Relaxed structures: ZrCu9Zn2

One point defect at a time was put into ZrCu9Zn2: Cu vacancy (site 2 of 3); Zn-on-Cu antisite (site 3 of 3); Zr-on-Zn antisite. The perfect cell has 36 atoms. Its lattice was held, and the atoms relaxed.

ZrCu9Zn2 (C2/m), relaxed in r2SCAN:
{"group": "C2/m", "cell": {"a": 8.367, "b": 4.831, "c": 8.281, "beta": 109.68}, "sites": [["Cu", "2d", 0, 0.5, 0.5], ["Cu", "4i", 0.0881, 0.5, 0.2573], ["Cu", "4i", 0.1663, 0.5, 0.9986], ["Cu", "8j", 0.1653, 0.2466, 0.7427], ["Zn", "4i", 0.1433, 0, 0.4299], ["Zr", "2a", 0, 0, 0]]}

ZrCu9Zn2 (C2/m), relaxed in PBEsol:
{"group": "C2/m", "cell": {"a": 8.327, "b": 4.808, "c": 8.252, "beta": 109.66}, "sites": [["Cu", "2d", 0, 0.5, 0.5], ["Cu", "4i", 0.0879, 0.5, 0.257], ["Cu", "4i", 0.1664, 0.5, 0.9988], ["Cu", "8j", 0.1654, 0.2466, 0.7429], ["Zn", "4i", 0.1433, 0, 0.4297], ["Zr", "2a", 0, 0, 0]]}

A neutral Cu vacancy (site 2 of 3) in ZrCu9Zn2 (C2/m), 36-atom cell, relaxed in r2SCAN:
35
Lattice="-2.4153 -1.3945 -7.7975 0 8.367 0 7.246 4.1835 0" pbc="T T T"
Zr -0.118 2.721 -7.78
Zr 4.831 2.965 -7.764
Zr 2.568 6.885 -7.764
Cu -1.209 0.694 -5.968
Cu 4.827 6.973 -5.968
Cu 3.636 4.888 -5.904
Cu 2.442 2.819 -5.812
Cu -1.233 4.871 -5.788
Cu 1.247 4.889 -5.812
Cu 1.186 9.048 -5.788
Cu -0.022 6.974 -5.679
Cu 3.613 9.044 -5.679
Zn -0.031 2.771 -4.583
Zn 4.823 2.818 -4.461
Zn 2.436 6.952 -4.461
Cu 4.927 5.634 -3.991
Cu 2.223 1.535 -3.853
Cu 0.025 5.341 -3.853
Zn 0.004 0.03 -3.299
Zn 2.388 4.168 -3.282
Zn 4.859 8.356 -3.299
Cu 4.844 4.17 -2.086
Cu 3.618 6.294 -2.086
Cu 2.407 8.351 -2.061
Cu 6.021 10.459 -2.061
Cu 3.63 2.114 -2.031
Cu 1.23 6.27 -2.031
Cu 6.061 6.289 -1.934
Cu 1.171 2.107 -1.766
Cu -0.005 4.144 -1.766
Cu 4.709 5.507 -0.051
Cu 2.425 6.993 -0.005
Cu 2.588 9.635 0
Cu 7.223 9.974 0
Cu 4.853 11.154 -0.005

A neutral Cu vacancy (site 2 of 3) in ZrCu9Zn2 (C2/m), 36-atom cell, relaxed in PBEsol:
35
Lattice="-2.4039 -1.3879 -7.7707 0 8.3274 0 7.2117 4.1637 0" pbc="T T T"
Zr -0.116 2.709 -7.751
Cu 0.191 8.187 -7.764
Cu 4.782 8.562 -7.764
Zr 4.807 2.962 -7.745
Zr 2.565 6.846 -7.745
Cu -1.205 0.69 -5.971
Cu 4.803 6.939 -5.971
Cu 3.619 4.866 -5.901
Cu 2.434 2.804 -5.797
Cu -1.228 4.848 -5.763
Cu 1.241 4.87 -5.797
Cu 1.181 9.004 -5.763
Cu -0.028 6.94 -5.638
Cu 3.592 8.997 -5.638
Zn -0.041 2.752 -4.577
Zn 4.794 2.807 -4.447
Zn 2.424 6.912 -4.447
Cu 4.906 5.608 -3.989
Cu 2.186 1.552 -3.831
Cu 0.033 5.281 -3.831
Zn 0.004 0.031 -3.286
Zn 2.384 4.152 -3.27
Zn 4.837 8.315 -3.286
Cu 4.824 4.151 -2.084
Cu 3.603 6.266 -2.084
Cu 2.394 8.315 -2.061
Cu 5.994 10.407 -2.061
Cu 3.613 2.103 -2.024
Cu 1.224 6.241 -2.024
Cu 6.034 6.26 -1.932
Cu 1.169 2.099 -1.729
Cu -0.002 4.126 -1.729
Cu 4.68 5.478 -0.057
Cu 2.411 6.964 -0.006
Cu 4.833 11.097 -0.006

A neutral Zn-on-Cu antisite (site 3 of 3) in ZrCu9Zn2 (C2/m), 36-atom cell, relaxed in r2SCAN:
36
Lattice="-2.4153 -1.3945 -7.7975 0 8.367 0 7.246 4.1835 0" pbc="T T T"
Zr -0.014 2.766 -7.599
Zr 4.83 2.79 -7.645
Zr 2.427 6.991 -7.603
Cu -1.192 0.683 -5.823
Cu 1.188 0.689 -5.804
Cu 2.413 2.809 -5.805
Cu -1.227 4.875 -5.807
Cu 1.222 4.873 -5.796
Cu 3.605 4.872 -5.794
Cu -0.005 6.992 -5.801
Cu 4.828 6.993 -5.795
Cu 3.639 9.059 -5.8
Zn 2.387 6.989 -4.474
Zn -0.01 2.782 -4.436
Zn 4.832 2.8 -4.446
Cu 2.406 1.405 -3.912
Cu -0.014 5.577 -3.91
Cu 4.864 5.56 -3.92
Zn 2.387 4.132 -3.405
Zn 0.006 8.365 -3.361
Zn 4.862 8.421 -3.406
Cu 1.195 2.101 -2.009
Cu 0.011 4.165 -2.018
Cu 4.84 4.157 -2.023
Cu 1.221 6.286 -2.029
Zn 3.611 6.282 -2.026
Cu 6.065 6.288 -2.022
Cu 2.413 8.349 -2.033
Cu 3.644 10.464 -2.022
Cu 6.025 10.465 -2.01
Cu 4.828 2.797 -0.011
Cu 0.008 5.579 -0.031
Cu 4.831 5.578 -0.025
Cu 2.419 6.971 -0.009
Cu 7.232 6.974 -0.009
Cu 2.423 9.746 -0.038

A neutral Zn-on-Cu antisite (site 3 of 3) in ZrCu9Zn2 (C2/m), 36-atom cell, relaxed in PBEsol:
36
Lattice="-2.4039 -1.3879 -7.7707 0 8.3274 0 7.2117 4.1637 0" pbc="T T T"
Zr 4.807 2.778 -7.667
Zr -0.015 2.75 -7.609
Zr 2.417 6.96 -7.608
Cu -1.188 0.68 -5.809
Cu 1.181 0.687 -5.784
Cu 2.401 2.796 -5.783
Cu 3.587 4.85 -5.771
Cu -1.221 4.852 -5.786
Cu 1.215 4.851 -5.774
Cu -0.006 6.958 -5.782
Cu 4.805 6.96 -5.774
Cu 3.62 9.017 -5.781
Zn 2.375 6.956 -4.469
Zn -0.01 2.769 -4.427
Zn 4.808 2.787 -4.438
Cu 2.394 1.397 -3.896
Cu 4.848 5.531 -3.905
Cu -0.017 5.553 -3.893
Zn 2.376 4.113 -3.376
Zn 4.838 8.38 -3.378
Zn 0.007 8.325 -3.334
Cu 1.19 2.09 -1.996
Cu 0.011 4.146 -2.006
Cu 4.817 4.138 -2.01
Cu 1.216 6.254 -2.017
Zn 3.595 6.251 -2.021
Cu 6.035 6.258 -2.008
Cu 2.403 8.309 -2.021
Cu 3.626 10.414 -2.011
Cu 5.997 10.415 -1.995
Cu 4.805 2.786 -0.006
Cu 0.01 5.552 -0.023
Cu 4.806 5.553 -0.017
Cu 2.409 6.937 -0.006
Cu 7.195 6.942 -0.005
Cu 2.413 9.698 -0.032

A neutral Zr-on-Zn antisite in ZrCu9Zn2 (C2/m), 36-atom cell, relaxed in r2SCAN:
36
Lattice="-2.4153 -1.3945 -7.7975 0 8.367 0 7.246 4.1835 0" pbc="T T T"
Cu -0.009 -0.005 -7.77
Cu 2.41 4.195 -7.763
Cu 4.838 8.356 -7.763
Cu 2.413 1.393 -7.743
Cu 0.004 5.573 -7.749
Cu 4.828 5.584 -7.749
Cu -1.174 0.72 -5.776
Cu 1.19 0.687 -5.779
Cu 2.383 2.811 -5.771
Cu -1.198 4.834 -5.761
Cu 1.224 4.873 -5.766
Cu 3.587 4.913 -5.761
Cu 0.036 6.99 -5.776
Cu 4.832 6.991 -5.766
Cu 3.626 9.025 -5.771
Zn 0.003 2.788 -4.423
Zr 4.837 2.792 -4.403
Zn 2.416 6.975 -4.423
Cu 2.384 1.376 -3.873
Cu 0.031 5.587 -3.864
Cu 4.854 5.6 -3.864
Zn 0.024 0.014 -3.364
Zn 2.388 4.194 -3.379
Zn 4.826 8.338 -3.379
Cu 1.173 2.08 -1.984
Cu 3.627 2.094 -1.973
Cu 0.02 4.159 -2.001
Cu 4.83 4.175 -1.956
Cu 1.238 6.263 -1.972
Cu 3.612 6.305 -2.001
Cu 6.042 6.307 -1.972
Cu 2.387 8.343 -1.984
Cu 6.03 10.462 -1.956
Zr 2.421 4.178 -0.294
Zr 4.829 8.375 -0.294
Zr -0.007 -0.004 -0.228

A neutral Zr-on-Zn antisite in ZrCu9Zn2 (C2/m), 36-atom cell, relaxed in PBEsol:
36
Lattice="-2.4039 -1.3879 -7.7707 0 8.3274 0 7.2117 4.1637 0" pbc="T T T"
Cu -0.008 -0.005 -7.746
Cu 2.401 1.386 -7.721
Cu 2.397 4.176 -7.739
Cu 0.005 5.545 -7.727
Cu 4.805 5.559 -7.727
Cu 4.815 8.315 -7.739
Cu -1.172 0.712 -5.76
Cu 1.185 0.684 -5.76
Cu 2.376 2.797 -5.754
Cu 0.031 6.957 -5.76
Cu 3.61 8.987 -5.754
Cu -1.195 4.815 -5.744
Cu 1.217 4.849 -5.747
Cu 3.573 4.885 -5.744
Cu 4.809 6.957 -5.747
Zn 0.003 2.775 -4.421
Zr 4.814 2.779 -4.386
Zn 2.404 6.942 -4.421
Cu 2.377 1.372 -3.86
Cu 0.026 5.564 -3.852
Cu 4.832 5.568 -3.852
Zn 2.378 4.173 -3.363
Zn 4.803 8.3 -3.363
Zn 0.023 0.013 -3.348
Cu 1.168 2.07 -1.977
Cu 3.611 2.085 -1.966
Cu 0.019 4.14 -1.994
Cu 1.231 6.233 -1.964
Cu 3.595 6.274 -1.994
Cu 6.014 6.277 -1.964
Cu 2.377 8.304 -1.977
Cu 4.807 4.155 -1.949
Cu 6.001 10.413 -1.949
Zr 2.41 4.157 -0.276
Zr 4.805 8.336 -0.276
Zr -0.007 -0.004 -0.21
